Relaxed structures: LaPd5

One point defect at a time was put into LaPd5: Pd vacancy (6-fold site); La vacancy. The perfect cell has 36 atoms. Its lattice was held, and the atoms relaxed.

A neutral Pd vacancy (6-fold site) in LaPd5 (P6/mmm), 36-atom cell, relaxed in PBE (VASP):
{"group": "P-62m", "cell": {"a": 9.32, "c": 9.011}, "sites": [["La", "3f", 0, 0.316, 0], ["La", "3g", 0, 0.336, 0.5], ["Pd", "1b", 0, 0, 0.5], ["Pd", "2c", "1/3", "2/3", 0], ["Pd", "2d", "1/3", "2/3", 0.5], ["Pd", "3f", 0, 0.6546, 0], ["Pd", "3g", 0, 0.673, 0.5], ["Pd", "6i", 0, 0.8353, 0.2409], ["Pd", "12l", 0.1672, 0.6684, 0.2509]]}

A neutral La vacancy in LaPd5 (P6/mmm), 36-atom cell, relaxed in PBE (VASP):
{"group": "P6/mmm", "cell": {"a": 9.32, "c": 9.011}, "sites": [["La", "1b", 0, 0, 0.5], ["La", "2c", "1/3", "2/3", 0], ["La", "2d", "1/3", "2/3", 0.5], ["Pd", "6i", 0, 0.5, 0.2414], ["Pd", "6j", 0, 0.3191, 0], ["Pd", "6k", 0, 0.3385, 0.5], ["Pd", "12o", 0.1678, 0.3355, 0.2531]]}
